Relaxed structures: PoO2

In PoO2, one Po atom in 16 was replaced by Sb, Te or Bi. All runs used one cell of 48 atoms, in which the atoms and the lattice relaxed.

PoO2 (Fm-3m), relaxed in r2SCAN (our DFT code):
{"group": "Fm-3m", "cell": {"a": 5.453}, "sites": [["O", "8c", 0.25, 0.25, 0.25], ["Po", "4a", 0, 0, 0]]}

PoO2 (Fm-3m), relaxed in PBEsol (our DFT code):
{"group": "Fm-3m", "cell": {"a": 5.447}, "sites": [["O", "8c", 0.25, 0.25, 0.25], ["Po", "4a", 0, 0, 0]]}

PoO2 (Fm-3m), relaxed in r2SCAN+rVV10 (our DFT code):
{"group": "Fm-3m", "cell": {"a": 5.438}, "sites": [["O", "8c", 0.25, 0.25, 0.25], ["Po", "4a", 0, 0, 0]]}

PoO2 (Fm-3m), relaxed in vdW-DF (SIESTA):
{"group": "Fm-3m", "cell": {"a": 5.635}, "sites": [["O", "8c", 0.25, 0.25, 0.25], ["Po", "4a", 0, 0, 0]]}

Sb substituting for Po in PoO2 (Fm-3m), 1 in 16, spin-polarized, relaxed in r2SCAN (our DFT code):
{"group": "Im-3m", "cell": {"a": 10.884}, "sites": [["O", "16f", 0.1224, 0.1224, 0.1224], ["O", "48k", 0.1251, 0.1251, 0.3745], ["Po", "6b", 0, 0, 0.5], ["Po", "24h", 0, 0.2491, 0.2491], ["Sb", "2a", 0, 0, 0]]}

Sb substituting for Po in PoO2 (Fm-3m), 1 in 16, spin-polarized, relaxed in r2SCAN+rVV10 (our DFT code):
{"group": "Im-3m", "cell": {"a": 10.854}, "sites": [["O", "16f", 0.1224, 0.1224, 0.1224], ["O", "48k", 0.1251, 0.1251, 0.3745], ["Po", "6b", 0, 0, 0.5], ["Po", "24h", 0, 0.249, 0.249], ["Sb", "2a", 0, 0, 0]]}

Te substituting for Po in PoO2 (Fm-3m), 1 in 16, relaxed in r2SCAN (our DFT code):
{"group": "Im-3m", "cell": {"a": 10.889}, "sites": [["O", "16f", 0.1236, 0.1236, 0.1236], ["O", "48k", 0.1249, 0.3748, 0.3748], ["Po", "6b", 0, 0, 0.5], ["Po", "24h", 0, 0.2497, 0.2497], ["Te", "2a", 0, 0, 0]]}

Te substituting for Po in PoO2 (Fm-3m), 1 in 16, relaxed in r2SCAN+rVV10 (our DFT code):
{"group": "Im-3m", "cell": {"a": 10.863}, "sites": [["O", "16f", 0.1234, 0.1234, 0.1234], ["O", "48k", 0.1251, 0.1251, 0.3747], ["Po", "6b", 0, 0, 0.5], ["Po", "24h", 0, 0.2494, 0.2494], ["Te", "2a", 0, 0, 0]]}

Bi substituting for Po in PoO2 (Fm-3m), 1 in 16, spin-polarized, relaxed in r2SCAN (our DFT code):
{"group": "Im-3m", "cell": {"a": 10.913}, "sites": [["Bi", "2a", 0, 0, 0], ["O", "16f", 0.1258, 0.1258, 0.1258], ["O", "48k", 0.1248, 0.1248, 0.3752], ["Po", "6b", 0, 0, 0.5], ["Po", "24h", 0, 0.25, 0.25]]}

Bi substituting for Po in PoO2 (Fm-3m), 1 in 16, spin-polarized, relaxed in PBEsol (our DFT code):
{"group": "Im-3m", "cell": {"a": 10.906}, "sites": [["Bi", "2a", 0, 0, 0], ["O", "16f", 0.1265, 0.1265, 0.1265], ["O", "48k", 0.1246, 0.1246, 0.3751], ["Po", "6b", 0, 0, 0.5], ["Po", "24h", 0, 0.25, 0.25]]}

Bi substituting for Po in PoO2 (Fm-3m), 1 in 16, spin-polarized, relaxed in r2SCAN+rVV10 (our DFT code):
{"group": "Im-3m", "cell": {"a": 10.878}, "sites": [["Bi", "2a", 0, 0, 0], ["O", "16f", 0.1257, 0.1257, 0.1257], ["O", "48k", 0.1248, 0.3751, 0.3751], ["Po", "6b", 0, 0, 0.5], ["Po", "24h", 0, 0.25, 0.25]]}

Bi substituting for Po in PoO2 (Fm-3m), 1 in 16, spin-polarized, relaxed in vdW-DF (SIESTA):
{"group": "Im-3m", "cell": {"a": 11.277}, "sites": [["Bi", "2a", 0, 0, 0], ["O", "16f", 0.1267, 0.1267, 0.1267], ["O", "48k", 0.1247, 0.1247, 0.3753], ["Po", "6b", 0, 0, 0.5], ["Po", "24h", 0, 0.2499, 0.2499]]}
